Crystal record: CuGaO2 (P3m1)

The starting structure is that of ZnO (P6_3mc), with Zn replaced by equal parts of Cu and Ga in one ordered arrangement.

How was it computed?
PBEsol: plane-wave DFT (VASP), gave the structure
SevenNet-l3i5: machine-learned potential, relaxed for itself
r2SCAN: meta-GGA DFT (our DFT code), at the PBEsol geometry
PBE: plane-wave DFT (our DFT code), relaxed for itself

Computing times, on virtual CPUs of a shared Intel Xeon (Granite Rapids) server
Method | k-points | One run
PBEsol (VASP) | 12×12×6 | not given
PBE (our DFT code) | 12×12×6 | 89 s on 1 CPU
r2SCAN (our DFT code) | 12×12×6 | 2.5 min on 1 CPU
HSEsol (our DFT code) | 7×7×4 | 3.5 min on 1 CPU
SevenNet-l3i5 | n/a | under 1 s on 1 CPU
One run is the wall time to compute the 4-atom cell from scratch, at fixed geometry with those k-points, plus any analysis of its bands, orbitals and charges, which differs between methods.

A machine-learned potential finds that this structure, once disturbed, distorts and gains at least 26 meV per atom. The density of states is a broadened average over interpolated bands, and can be 20% or more from the value at the Fermi level itself. The Fermi velocity is from interpolated bands, which at times puts it 10 to 20% too low. The spins were started parallel, and another order may lie lower.

Where are the atoms?
The crystal is trigonal (P3m1). Its primitive cell in POSCAR format:
CuGaO2
1.0
3.1815 0 0
-1.5908 2.7553 0
0 0 5.422
O Cu Ga
2 1 1
Direct
0 0 0.8521
0.6667 0.3333 0.3942
0.6667 0.3333 0.998
0 0 0.5163

What does the calculation predict?
Property | PBEsol | SevenNet-l3i5 | r2SCAN | PBE
Formation energy (eV/atom) | −1.097 | −1.036 | n/a | −1.010
Spin moment per atom (μB) | 0.02 | n/a | 0.05 | 0.04
Volume per atom (Å³) | 11.88 | 12.30 | n/a | 12.52
Bulk modulus (GPa) | n/a | 114 | n/a | n/a
Density of states at E_F (states/eV per atom) | 0.42 | n/a | 0.33 | 0.42
Mean Fermi velocity (10⁵ m/s) | 1.3 | n/a | 1.5 | 1.4

It has no band gap in PBEsol, and the states at the Fermi level are mainly Cu d and O p.

What has been measured?
A sample of this composition has been made, with a cell that fits R-3m (quoted by Cerutti Torres et al., 2024).

What is known of its stability?
At 0 K, SevenNet-l3i5 finds it unstable, with imaginary vibration in a supercell of 16 atoms (down to 71i cm⁻¹).